Relaxed structures: ZrTiSe4

In ZrTiSe4, one Ti atom in 4 was replaced by Ga or W. All runs used one cell of 24 atoms, in which the atoms and the lattice relaxed.

Ga substituting for Ti in ZrTiSe4 (P2/m), 1 in 4, relaxed in r2SCAN+rVV10:
{"group": "C2/m", "cell": {"a": 12.092, "b": 14.777, "c": 8.792, "beta": 133.44}, "sites": [["Ga", "2d", 0, 0.5, 0.5], ["Se", "4i", 0.0323, 0, 0.822], ["Se", "4i", 0.033, 0.5, 0.8284], ["Se", "8j", 0.0313, 0.2494, 0.8212], ["Se", "8j", 0.2015, 0.1245, 0.653], ["Se", "8j", 0.2028, 0.3722, 0.6564], ["Ti", "2c", 0, 0, 0.5], ["Ti", "4h", 0, 0.2484, 0.5], ["Zr", "8j", 0.248, 0.3751, 0.9973]]}

Ga substituting for Ti in ZrTiSe4 (P2/m), 1 in 4, relaxed in rVV10:
{"group": "C2/m", "cell": {"a": 12.119, "b": 14.943, "c": 8.857, "beta": 133.16}, "sites": [["Ga", "2c", 0, 0, 0.5], ["Se", "4i", 0.1986, 0.5, 0.1658], ["Se", "4i", 0.2082, 0, 0.1776], ["Se", "8j", 0.0478, 0.129, 0.3419], ["Se", "8j", 0.0507, 0.3757, 0.3472], ["Se", "8j", 0.2081, 0.2495, 0.1787], ["Ti", "2d", 0, 0.5, 0.5], ["Ti", "4h", 0, 0.253, 0.5], ["Zr", "8j", 0.2491, 0.125, 0.9973]]}

W substituting for Ti in ZrTiSe4 (P2/m), 1 in 4, relaxed in r2SCAN+rVV10:
{"group": "C2/m", "cell": {"a": 12.269, "b": 14.541, "c": 8.799, "beta": 134.15}, "sites": [["Se", "4i", 0.0283, 0, 0.8181], ["Se", "4i", 0.0319, 0.5, 0.8228], ["Se", "8j", 0.0311, 0.2496, 0.8211], ["Se", "8j", 0.2025, 0.1235, 0.652], ["Se", "8j", 0.2028, 0.375, 0.6562], ["Ti", "2d", 0, 0.5, 0.5], ["Ti", "4h", 0, 0.2506, 0.5], ["W", "2c", 0, 0, 0.5], ["Zr", "8j", 0.2496, 0.1249, 0.998]]}

W substituting for Ti in ZrTiSe4 (P2/m), 1 in 4, relaxed in rVV10:
{"group": "C2/m", "cell": {"a": 12.297, "b": 14.684, "c": 8.852, "beta": 133.96}, "sites": [["Se", "4i", 0.0263, 0, 0.8194], ["Se", "4i", 0.0301, 0.5, 0.8234], ["Se", "8j", 0.0291, 0.2497, 0.8214], ["Se", "8j", 0.2051, 0.3751, 0.6564], ["Se", "8j", 0.2053, 0.1239, 0.6527], ["Ti", "2d", 0, 0.5, 0.5], ["Ti", "4h", 0, 0.2512, 0.5], ["W", "2c", 0, 0, 0.5], ["Zr", "8j", 0.2492, 0.1249, 0.9973]]}
